Crystal record: In4AlGaAs4Sb2 (P1)

This crystal was modelled from In2AlAs2Sb (Cm; itself made from InAs by substitution) by replacing 50% of the Al by Ga in an ordered pattern.

Structure relaxed by r2SCAN in our DFT code. Relaxed separately: the hybrid HSE06 (VASP) and PBEsol (our DFT code).

Computing times, on virtual CPUs of a shared AMD EPYC server
Method | k-points | One run
r2SCAN (our DFT code) | 4×4×4 | 2.6 min on 1 CPU
PBEsol (our DFT code) | 4×4×4 | 96 s on 1 CPU
rMGGAC (VASP) | 4×4×4 | not given
r2SCAN+SOC (our DFT code) | 4×4×4 | 3 min on 6 CPUs
TPSSh (VASP) | 2×2×2 | not given
HSE06 (VASP) | 2×2×2 | not given
One run is the wall time to compute the 12-atom cell from scratch, at fixed geometry with those k-points, plus any analysis of its bands, orbitals and charges, which differs between methods. Semilocal runs correct the energies, forces and stresses of TPSSh (VASP) and HSE06 (VASP) for a coarse k-mesh, and a single run's time leaves them out.

Spin-orbit coupling is left out of the properties listed below, though the crystal holds Sb. The HSE06 k-mesh is coarse, which can put its gap about 0.1 eV off.

The crystal is triclinic (P1). Its primitive cell in fractional coordinates:
a, b, c = 7.479, 7.478, 7.478 Å; α, β, γ = 99.46°, 60.24°, 109.63°
Ga 0.3628 0.129 0.0163
Al 0.8606 0.6307 0.0176
As 0.01 0.9881 0.0048
As 0.5097 0.4874 0.0046
As 0.8354 0.507 0.316
As 0.3357 0.0058 0.3163
In 0.2139 0.6294 0.3113
In 0.7145 0.131 0.3113
In 0.5508 0.6129 0.6705
In 0.0519 0.114 0.6703
Sb 0.6527 0.0071 0.6802
Sb 0.152 0.5077 0.6808

At 0 K, r2SCAN finds no imaginary vibration at the zone centre.

Band gap (eV): r2SCAN gives 0.17, HSE06 gives 0.49, PBEsol gives 0.00
Formation energy (eV/atom): r2SCAN gives −0.347, HSE06 gives −0.340, PBEsol gives −0.176
Volume per atom (Å³): r2SCAN gives 28.50, HSE06 gives 28.46, PBEsol gives 28.21
Bulk modulus (GPa): PBEsol gives 54

The r2SCAN gap is so narrow that the bands may be crossed or inverted. rMGGAC in the program VASP disagrees on the band gap, giving 1.07 eV.